Crystal record: Ir4Rh6NiPt3 (P1)

This crystal was built from Ru2Rh3Pt2 (C2/m) by replacing Ru by Ir, then replacing 25% of the Pt by Ni in an ordered pattern.

We optimised the atoms and lattice with plane-wave r2SCAN in our DFT code. For comparison we relaxed it with the hybrid HSE06 (our DFT code) and the machine-learned potential PET-OMat-S.

Computing times, on virtual CPUs of a shared AMD EPYC server
Method | k-points | One run
r2SCAN (our DFT code) | 7×6×5 | 3.9 min on 2 CPUs
r2SCAN (VASP) | 7×6×5 | not given
r2SCAN (our DFT code, second run) | 7×6×5 | 2.4 min on 2 CPUs
HSE06 (our DFT code) | 7×6×5 | 3 min on 12 CPUs
HISS (our DFT code) | 7×6×5 | 3 min on 12 CPUs
PET-OMat-S | n/a | under 1 s on 1 CPU
One run is the wall time to compute the 14-atom cell from scratch, at fixed geometry with those k-points, plus any analysis of its bands, orbitals and charges, which differs between methods.

The properties listed below are for a state with no moment on Ni. HSE06 tends to make a metal's bands too wide and its moments too large, so a GGA is often nearer to measurement. The density of states is a broadened average over interpolated bands, and can be 20% or more from the value at the Fermi level itself. The k-mesh alone can make changes of about 3% in the density of states, so its trend here is hardly resolved.

The crystal is triclinic (P1). Its primitive cell in fractional coordinates:
a, b, c = 4.688, 7.15, 7.153 Å; α, β, γ = 60.06°, 83.84°, 70.9°
Ir 0.0023 0.4291 0.7132
Ir 0.5033 0.9245 0.2111
Ir 0.997 0.5741 0.2803
Ir 0.4998 0.0641 0.7918
Rh 0.0047 0.9965 0.9998
Rh 0.4997 0.5002 0.4955
Rh 0.9956 0.7085 0.8625
Rh 0.4958 0.2158 0.3536
Rh 0.9977 0.2923 0.1425
Rh 0.5041 0.7877 0.6469
Ni 0.4947 0.6465 0.0756
Pt 0.9973 0.1443 0.5735
Pt 0.5033 0.3605 0.9275
Pt 0.0047 0.856 0.4263

Method | Formation energy (eV/atom) | Volume per atom (Å³) | Bulk modulus (GPa) | Density of states within 0.4 eV of E_F (states/eV per atom)
r2SCAN | 0.009 | 13.99 | n/a | 1.30
HSE06 | 0.025 | 13.79 | n/a | 0.90
PET-OMat-S | −0.003 | 14.30 | 268 | n/a

It has no band gap in r2SCAN, and the states at the Fermi level are mainly Rh d and Ir d. It has none in HSE06 or HISS either.

At 0 K, PET-OMat-S finds no imaginary vibration in a supercell of 28 atoms.